Relaxed structures: Ba3BPO7

In Ba3BPO7, every B atom was replaced by Al or Ga. Each began in the structure of Ba3BPO7, and the atoms and the lattice relaxed within its symmetry.

Ba3BPO7 (P63mc), unstable to distortion according to a learned potential, relaxed in PBE (Quantum ESPRESSO):
{"group": "P6_3mc", "cell": {"a": 5.581, "c": 14.888}, "sites": [["B", "2b", "1/3", "2/3", 0.7412], ["Ba", "2a", 0, 0, 0.2206], ["Ba", "2b", "1/3", "2/3", 0.0987], ["Ba", "2b", "1/3", "2/3", 0.3822], ["O", "2a", 0, 0, 0.3917], ["O", "6c", 0.0439, 0.5219, 0.7418], ["O", "6c", 0.1511, 0.3023, 0.5324], ["P", "2a", 0, 0, 0.4961]]}

Ba3AlPO7 (P63mc), unstable to distortion according to a learned potential, relaxed in PBE (Quantum ESPRESSO):
{"group": "P6_3mc", "cell": {"a": 5.921, "c": 14.457}, "sites": [["Al", "2b", "1/3", "2/3", 0.7326], ["Ba", "2a", 0, 0, 0.2198], ["Ba", "2b", "1/3", "2/3", 0.0997], ["Ba", "2b", "1/3", "2/3", 0.3828], ["O", "2a", 0, 0, 0.3916], ["O", "6c", 0.0012, 0.5006, 0.7398], ["O", "6c", 0.1433, 0.2866, 0.5362], ["P", "2a", 0, 0, 0.4987]]}
